Relaxed structures: Zr2CrN3

Films of Zr2CrN3 were cut with (001) or (010) faces. Each has the bulk's composition, and bare surfaces. Indices refer to the conventional cell of the ordered crystal (Immm). On the cubic axes of the simpler crystal in which Cr and Zr aren't told apart, (001) is of the type {110} and (010) is of the type {100}. The in-plane lattice was held at the bulk's, and all atoms relaxed.

Zr2CrN3 (Immm), spin-polarized, relaxed in r2SCAN:
{"group": "Immm", "cell": {"a": 3.148, "b": 4.532, "c": 9.454}, "sites": [["Cr", "2d", 0, 0.5, 0], ["N", "2a", 0, 0, 0], ["N", "4i", 0, 0, 0.3419], ["Zr", "4j", 0, 0.5, 0.3387]]}

The (001) surface of Zr2CrN3 (Immm), 9.3 Å film, spin-polarized, relaxed in r2SCAN:
12
Lattice="4.5313 0 0 0 3.148 0 0 0 20.6709" pbc="T T F"
Zr 2.266 0 6.444
N 0 0 6.585
Cr 0 1.574 7.887
N 2.266 1.574 7.945
N 0 0 9.515
Zr 2.266 0 9.499
Zr 0 1.574 11.172
N 2.266 1.574 11.156
N 0 0 12.726
Cr 2.266 0 12.783
N 2.266 1.574 14.086
Zr 0 1.574 14.227

The (001) surface of Zr2CrN3 (Immm), 9.3 Å film, spin-polarized, relaxed in PBEsol:
12
Lattice="4.484 0 0 0 3.1288 0 0 0 20.6709" pbc="T T F"
Zr 2.242 0 6.524
N 0 0 6.611
Cr 0 1.564 7.909
N 2.242 1.564 7.975
N 0 0 9.507
Zr 2.242 0 9.518
Zr 0 1.564 11.152
N 2.242 1.564 11.164
N 0 0 12.696
Cr 2.242 0 12.761
Zr 0 1.564 14.146
N 2.242 1.564 14.06

The (010) surface of Zr2CrN3 (Immm), 9.0 Å film, spin-polarized, relaxed in r2SCAN:
24
Lattice="9.453 0 0 0 3.148 0 0 0 19.726" pbc="T T F"
N 4.726 1.574 6.393
N 1.521 1.574 6.538
N 7.932 1.574 6.538
Cr 0 0 6.562
Zr 3.136 0 6.553
Zr 6.317 0 6.553
N 3.246 0 8.65
N 6.207 0 8.65
Cr 4.726 1.574 8.646
Zr 1.495 1.574 8.795
Zr 7.958 1.574 8.795
N 0 0 8.894
N 4.726 1.574 10.832
Zr 3.231 0 10.931
Zr 6.222 0 10.931
Cr 0 0 11.08
N 1.481 1.574 11.076
N 7.972 1.574 11.076
N 3.205 0 13.188
N 6.248 0 13.188
Zr 1.59 1.574 13.173
Cr 4.726 1.574 13.163
Zr 7.863 1.574 13.173
N 0 0 13.333
